Trigonal Sr4SnS5 from first principles

This crystal was modelled from Pb4SnTe5 (R-3m) by replacing Pb by Sr, then replacing Te by S.

How was it computed?
We optimised the atoms and lattice with plane-wave HSE06 in our DFT code, keeping the symmetry. For comparison we relaxed it with r2SCAN (our DFT code) and the machine-learned potential PET-MAD-S 1.6.

Computing times, on virtual CPUs of a shared AMD EPYC server
Method | k-points | One run
HSE06 (our DFT code) | 4×4×4 | 48 s on 2 CPUs
r2SCAN (our DFT code) | 6×6×6 | 58 s on 1 CPU
OFR2 (VASP) | 6×6×6 | not given
PBEsol0 (our DFT code) | 4×4×4 | 51 s on 2 CPUs
PET-MAD-S 1.6 | n/a | under 1 s on 1 CPU
One run is the wall time to compute the 10-atom cell from scratch, at fixed geometry with those k-points, plus any analysis of its bands, orbitals and charges, which differs between methods. Semilocal runs correct the energies, forces and stresses of HSE06 (our DFT code) and PBEsol0 (our DFT code) for a coarse k-mesh, and a single run's time leaves them out.

The formation energy's elemental references include the S8 molecule. The HSE06 k-mesh is coarse, which can put its gap about 0.05 eV off.

What does the calculation predict?
Property | Method and value
Band gap (eV) | HSE06 gives 2.44, r2SCAN gives 2.09
Formation energy (eV/atom) | HSE06 gives −1.921, r2SCAN gives −2.054, PET-MAD-S 1.6 gives −2.075
Volume per atom (Å³) | HSE06 gives 27.05, r2SCAN gives 27.15, PET-MAD-S 1.6 gives 27.21
Bulk modulus (GPa) | PET-MAD-S 1.6 gives 52
Harmonic-mean electron mass (m_e) | r2SCAN gives 0.428
Harmonic-mean hole mass (m_e) | r2SCAN gives 3.73

MS2 in the program VASP has no result, as it failed a test of convergence.

What is known of its stability?
At 0 K, HSE06 finds no imaginary vibration at the zone centre, though PET-MAD-S 1.6 finds a vibration that is very soft or unstable.

Where are the atoms?
The crystal is trigonal (R-3m). Its primitive cell in fractional coordinates:
a, b, c = 4.246, 4.246, 17.5 Å; α, β, γ = 96.97°, 96.97°, 60°
Sn 0 0 0
S 0.5 0.5 0.5
S 0.0994 0.0994 0.2981
S 0.9006 0.9006 0.7019
S 0.3009 0.3009 0.9027
S 0.6991 0.6991 0.0973
Sr 0.2003 0.2003 0.6009
Sr 0.7997 0.7997 0.3991
Sr 0.3991 0.3991 0.1972
Sr 0.6009 0.6009 0.8028